Tetragonal TiWGe from first principles

This crystal was modelled from ZrTaGe (P4/nmm) by replacing Ta by W, then replacing Zr by Ti.

Method
We optimised the atoms and lattice with plane-wave r2SCAN in VASP, keeping the symmetry. We then ran RPA@r2SCAN (VASP) on the result. For comparison we relaxed it with the machine-learned potential PET-OMat-S and mBEEF (VASP).

Computing times, on virtual CPUs of a shared AMD EPYC server
Method | k-points | One run
r2SCAN (VASP) | 9×9×5 | not given
r2SCAN (GPAW) | 9×9×5 | 3.1 min on 4 CPUs
mBEEF (VASP) | 9×9×5 | not given
RPA@r2SCAN (VASP) | n/a | not given
PET-OMat-S | n/a | under 1 s on 1 CPU
PBEsol+DMFT (w2dynamics) | 12×12×6 | not given
One run is the wall time to compute the 6-atom cell from scratch, at fixed geometry with those k-points, plus any analysis of its bands, orbitals and charges, which differs between methods. The RPA's time for a cell covers about twenty starts of its program, on the primitive cell and several k-meshes, which count as one run. DMFT's k-points and times are for primitive cells, which can have fewer atoms, and one run covers its bands and all the iterations of its loop.

A machine-learned potential finds that this structure, once disturbed, distorts and gains at least 14 meV per atom. The RPA's numerical error is about 5 meV per atom in a crystal with a clear gap and 15 in one without, or at times three times that, so it doesn't resolve smaller differences. mBEEF is a meta-GGA that was fitted to molecules, solids and adsorption together. The density of states is a broadened average over interpolated bands, and can be 20% or more from the value at the Fermi level itself.

Structure
{"space_group": "P4/nmm (No. 129, origin choice 1)", "abc_angstrom": [3.718, 3.718, 7.019], "angles": [90, 90, 90], "sites": [["Ge", "2c", 0, 0.5, 0.2826], ["Ti", "2c", 0.5, 0, 0.3499], ["W", "2a", 0, 0, 0]]}

Stability
At 0 K, PET-OMat-S finds it unstable against strain.

Properties
Formation energy (eV/atom): r2SCAN gives −0.314, RPA@r2SCAN gives −0.291, PET-OMat-S gives −0.295, mBEEF gives −0.313
Volume per atom (Å³): r2SCAN gives 16.17, PET-OMat-S gives 16.45, mBEEF gives 15.84
Density of states at E_F (states/eV per atom): r2SCAN gives 0.71, mBEEF gives 0.69

It has no band gap in r2SCAN, and the states at the Fermi level are mainly Ti d and W d. Dynamical mean-field theory (PBEsol+DMFT in w2dynamics; U = 3.7 eV and J = 0.57 eV on Ti d) describes the paramagnet at 600 K. Such results depend on U and J. The paramagnet is a Fermi liquid. It has a mass enhancement of 1.1 and no large unscreened d moment.